Relaxed structures: SbBN2

Biaxial strain was applied to SbBN2 in the (0001) plane. Positive strain is tensile. Indices refer to the conventional cell of the ordered crystal (R3m). The atoms and the rest of the lattice relaxed, so that the only stress is the imposed one.

SbBN2 (R3m), unstable to distortion according to a learned potential, relaxed in PBEsol:
{"group": "R3m", "cell": {"a": 2.885, "c": 17.534}, "sites": [["B", "3a", 0, 0, 0.5054], ["N", "3a", 0, 0, 0.1497], ["N", "3a", 0, 0, 0.5927], ["Sb", "3a", 0, 0, 0.0021]]}

SbBN2 (R3m), -0.8% biaxial strain in the (0001) plane, relaxed in PBEsol:
{"group": "R3m", "cell": {"a": 2.862, "c": 17.556}, "sites": [["B", "3a", 0, 0, 0.5053], ["N", "3a", 0, 0, 0.1497], ["N", "3a", 0, 0, 0.5927], ["Sb", "3a", 0, 0, 0.0023]]}

SbBN2 (R3m), -1.6% biaxial strain in the (0001) plane, relaxed in PBEsol:
{"group": "R3m", "cell": {"a": 2.839, "c": 17.576}, "sites": [["B", "3a", 0, 0, 0.4948], ["N", "3a", 0, 0, 0.4073], ["N", "3a", 0, 0, 0.8504], ["Sb", "3a", 0, 0, 0.9975]]}

SbBN2 (R3m), -2.4% biaxial strain in the (0001) plane, relaxed in PBEsol:
{"group": "R3m", "cell": {"a": 2.816, "c": 17.592}, "sites": [["B", "3a", 0, 0, 0.4949], ["N", "3a", 0, 0, 0.4074], ["N", "3a", 0, 0, 0.8505], ["Sb", "3a", 0, 0, 0.9972]]}

SbBN2 (R3m), -2.4% biaxial strain in the (0001) plane, other dimensions held, relaxed in PBEsol:
{"group": "R3m", "cell": {"a": 2.816, "c": 17.535}, "sites": [["B", "3a", 0, 0, 0.495], ["N", "3a", 0, 0, 0.4073], ["N", "3a", 0, 0, 0.8508], ["Sb", "3a", 0, 0, 0.9969]]}
